Computed properties of SnPb6GeSe8 (Cm)

SnPb6GeSe8 was modelled from GeSe (R-3m) by replacing 75% of the Ge by Pb in an ordered pattern, then rearranging the Pb and Ge atoms into a pattern of space group P-1, then replacing 50% of the Ge by Sn in an ordered pattern.

Method
Structure relaxed by r2SCAN+rVV10 in our DFT code. Also run on that structure: the hybrid HSE06 (our DFT code).

Computing times, on virtual CPUs of a shared AMD EPYC server
Method | k-points | One run
r2SCAN+rVV10 (our DFT code) | 4×4×3 | 2.2 min on 2 CPUs
r2SCAN+rVV10 (our DFT code, second run) | 4×4×3 | 93 s on 2 CPUs
r2SCAN-L (VASP) | 4×4×3 | not given
HSE06 (our DFT code) | 2×2×2 | 74 s on 2 CPUs
PBE0-1/3 (our DFT code) | 2×2×2 | 1.9 min on 2 CPUs
One run is the wall time to compute the 16-atom cell from scratch, at fixed geometry with those k-points, plus any analysis of its bands, orbitals and charges, which differs between methods.

Spin-orbit coupling is left out of the properties listed below, though the crystal holds Pb.

Properties
Method | Band gap (eV) | Formation energy (eV/atom) | Volume per atom (Å³) | Bulk modulus (GPa)
r2SCAN+rVV10 | 0.33 | −0.407 | 30.53 | 24
HSE06 | 0.49 | n/a | n/a | n/a

In r2SCAN+rVV10 the gap is nearly direct in this ordered cell; the valence edge is mainly Se p; the conduction edge is mainly Pb p and Se p. PBE0-1/3 typically makes a semiconductor's gap 1.1 eV too wide. The hybrid PBE0-1/3 in our DFT code disagrees on the band gap, giving 1.37 eV. Local-orbital LDA in the program CP2K disagrees on the volume per atom, giving 27.55 Å³. The tight-binding model GFN1-xTB has no result, as it failed a test of convergence.

Stability
The polar vibrations of monochalcogenides of Ge, Sn or Pb are sensitive to the pseudopotential, the basis and, with a narrow gap or none, the k-mesh. Under one functional, two programs can differ on them by tens of cm⁻¹, and even on whether the cell is stable, so a difference between methods needn't come from the functional. At 0 K, rVV10 in our DFT code finds no imaginary vibration at the zone centre.

Structure
The crystal is monoclinic (Cm). Its primitive cell in extended XYZ format, in Å:
16
Lattice="-4.0669 -7.071 -0.016 8.1572 -0.0135 0.0161 -4.0588 -2.3432 8.4489" pbc="T T T"
Pb -4.1 -7.05 2.897
Pb -2.044 -3.539 2.838
Pb 2.044 -3.578 2.913
Pb 4.096 -2.332 5.546
Pb 0.037 -2.338 5.567
Pb -1.996 -5.897 5.53
Sn -0.013 -7.089 2.866
Ge 2.093 -5.874 5.608
Se 4.065 -4.735 1.388
Se 6.043 -1.13 1.432
Se 2.08 -1.158 1.42
Se 0.019 -4.811 1.416
Se -6.094 -8.034 6.915
Se -4.214 -4.792 6.96
Se -1.994 -8.233 7.026
Se 0.195 -4.812 6.931